Relaxed structures: Hf5ZrN6

One point defect at a time was put into Hf5ZrN6: Hf vacancy (site 1 of 3); Hf vacancy (site 3 of 3); O interstitial. The perfect cell has 24 atoms. Its lattice was held, and the atoms relaxed.

A neutral Hf vacancy (site 1 of 3) in Hf5ZrN6 (P2/m), 24-atom cell, relaxed in PBEsol (VASP):
23
Lattice="0 -6.3619 0 5.5129 -3.181 -0.0006 -0.0009 3.181 7.8011" pbc="T T T"
Zr 2.765 -6.362 0.079
N 4.637 -6.362 1.32
N 1.815 -4.737 1.333
N 4.598 -3.181 1.315
N 1.815 -1.625 1.333
Hf 0.915 0 2.538
Hf 3.687 -4.801 2.653
Hf 0.888 -3.181 2.652
Hf 3.687 -1.561 2.653
N 2.753 -3.181 3.913
N 0.04 -1.523 3.85
N 2.68 0 3.855
N 0.04 1.523 3.85
Hf 1.844 -4.771 5.212
Hf 4.587 -3.181 5.201
Hf 1.844 -1.591 5.212
N 3.658 -4.707 6.509
N 0.975 -3.181 6.528
N 3.658 -1.655 6.509
N 0.896 0 6.472
Hf 5.493 -4.799 7.737
Hf 5.493 -1.563 7.737
Zr 2.787 0 7.752

A neutral Hf vacancy (site 3 of 3) in Hf5ZrN6 (P2/m), 24-atom cell, relaxed in PBEsol (VASP):
{"group": "C2/m", "cell": {"a": 11.026, "b": 6.362, "c": 9.551, "beta": 125.24}, "sites": [["Hf", "2b", 0, 0.5, 0], ["Hf", "4i", 0.163, 0, 0.6583], ["Hf", "4i", 0.1727, 0.5, 0.6738], ["Hf", "8j", 0.0808, 0.2459, 0.326], ["N", "4h", 0, 0.2551, 0.5], ["N", "4i", 0.0798, 0.5, 0.8303], ["N", "4i", 0.0836, 0, 0.8227], ["N", "4i", 0.2487, 0.5, 0.5006], ["N", "8j", 0.1726, 0.2605, 0.1751], ["Zr", "4e", 0.25, 0.25, 0]]}

A neutral O interstitial in Hf5ZrN6 (P2/m), 24-atom cell, relaxed in PBEsol (VASP):
25
Lattice="0 -6.3619 0 5.5129 -3.181 -0.0006 -0.0009 3.181 7.8011" pbc="T T T"
Hf 0.005 -1.59 0.006
O 3.685 -7.952 0.646
N 1.809 -4.771 1.296
N 4.719 -6.169 1.406
N 4.719 -3.374 1.406
N 1.614 -1.59 1.424
Hf 3.667 -4.771 2.613
Hf 0.921 -3.181 2.627
Hf 3.671 -1.59 2.622
Hf 0.921 0 2.627
N 5.506 -4.771 3.911
N 2.776 -3.165 3.901
N 5.486 -1.59 3.885
N 2.776 -0.016 3.901
Hf 4.6 -6.377 5.189
Hf 1.82 -4.771 5.189
Hf 4.6 -3.166 5.189
Hf 1.846 -1.59 5.191
N 3.684 -4.771 6.216
N 0.903 -3.159 6.494
N 3.681 -1.59 6.478
N 0.903 -0.021 6.494
Zr 2.742 -3.153 7.773
Hf 0.031 -1.59 7.786
Zr 2.742 -0.028 7.773
